Relaxed structures: Pt7Cu

In Pt7Cu, one Cu atom in 4 was replaced by Li, Fe or Pd. All runs used one cell of 32 atoms, in which the atoms and the lattice relaxed.

Li substituting for Cu in Pt7Cu (Fm-3m), 1 in 4, relaxed in r2SCAN:
{"group": "Pm-3m", "cell": {"a": 7.802}, "sites": [["Cu", "3d", 0, 0, 0.5], ["Li", "1b", 0.5, 0.5, 0.5], ["Pt", "1a", 0, 0, 0], ["Pt", "3c", 0, 0.5, 0.5], ["Pt", "12i", 0, 0.2502, 0.2502], ["Pt", "12j", 0.2503, 0.2503, 0.5]]}

Li substituting for Cu in Pt7Cu (Fm-3m), 1 in 4, relaxed in PBEsol:
{"group": "Pm-3m", "cell": {"a": 7.76}, "sites": [["Cu", "3d", 0, 0, 0.5], ["Li", "1b", 0.5, 0.5, 0.5], ["Pt", "1a", 0, 0, 0], ["Pt", "3c", 0, 0.5, 0.5], ["Pt", "12i", 0, 0.2502, 0.2502], ["Pt", "12j", 0.2503, 0.2503, 0.5]]}

Li substituting for Cu in Pt7Cu (Fm-3m), 1 in 4, relaxed in HSE06:
{"group": "Pm-3m", "cell": {"a": 7.781}, "sites": [["Cu", "3d", 0, 0, 0.5], ["Li", "1b", 0.5, 0.5, 0.5], ["Pt", "1a", 0, 0, 0], ["Pt", "3c", 0, 0.5, 0.5], ["Pt", "12i", 0, 0.2504, 0.2504], ["Pt", "12j", 0.2506, 0.2506, 0.5]]}

Fe substituting for Cu in Pt7Cu (Fm-3m), 1 in 4, spin-polarized, relaxed in r2SCAN:
{"group": "Pm-3m", "cell": {"a": 7.812}, "sites": [["Cu", "3d", 0, 0, 0.5], ["Fe", "1b", 0.5, 0.5, 0.5], ["Pt", "1a", 0, 0, 0], ["Pt", "3c", 0, 0.5, 0.5], ["Pt", "12i", 0, 0.25, 0.25], ["Pt", "12j", 0.2505, 0.2505, 0.5]]}

Fe substituting for Cu in Pt7Cu (Fm-3m), 1 in 4, spin-polarized, relaxed in PBEsol:
{"group": "Pm-3m", "cell": {"a": 7.767}, "sites": [["Cu", "3d", 0, 0, 0.5], ["Fe", "1b", 0.5, 0.5, 0.5], ["Pt", "1a", 0, 0, 0], ["Pt", "3c", 0, 0.5, 0.5], ["Pt", "12i", 0, 0.25, 0.25], ["Pt", "12j", 0.2507, 0.2507, 0.5]]}

Fe substituting for Cu in Pt7Cu (Fm-3m), 1 in 4, spin-polarized, relaxed in HSE06 (doubtful):
{"group": "Pm-3m", "cell": {"a": 7.807}, "sites": [["Cu", "3d", 0, 0, 0.5], ["Fe", "1b", 0.5, 0.5, 0.5], ["Pt", "1a", 0, 0, 0], ["Pt", "3c", 0, 0.5, 0.5], ["Pt", "12i", 0, 0.25, 0.25], ["Pt", "12j", 0.2509, 0.2509, 0.5]]}

Pd substituting for Cu in Pt7Cu (Fm-3m), 1 in 4, relaxed in r2SCAN:
{"group": "Pm-3m", "cell": {"a": 7.821}, "sites": [["Cu", "3d", 0, 0, 0.5], ["Pd", "1b", 0.5, 0.5, 0.5], ["Pt", "1a", 0, 0, 0], ["Pt", "3c", 0, 0.5, 0.5], ["Pt", "12i", 0, 0.2492, 0.2492], ["Pt", "12j", 0.2472, 0.2472, 0.5]]}

Pd substituting for Cu in Pt7Cu (Fm-3m), 1 in 4, relaxed in PBEsol:
{"group": "Pm-3m", "cell": {"a": 7.777}, "sites": [["Cu", "3d", 0, 0, 0.5], ["Pd", "1b", 0.5, 0.5, 0.5], ["Pt", "1a", 0, 0, 0], ["Pt", "3c", 0, 0.5, 0.5], ["Pt", "12i", 0, 0.2493, 0.2493], ["Pt", "12j", 0.2475, 0.2475, 0.5]]}

Pd substituting for Cu in Pt7Cu (Fm-3m), 1 in 4, relaxed in HSE06:
{"group": "Pm-3m", "cell": {"a": 7.8}, "sites": [["Cu", "3d", 0, 0, 0.5], ["Pd", "1b", 0.5, 0.5, 0.5], ["Pt", "1a", 0, 0, 0], ["Pt", "3c", 0, 0.5, 0.5], ["Pt", "12i", 0, 0.2488, 0.2488], ["Pt", "12j", 0.2473, 0.2473, 0.5]]}
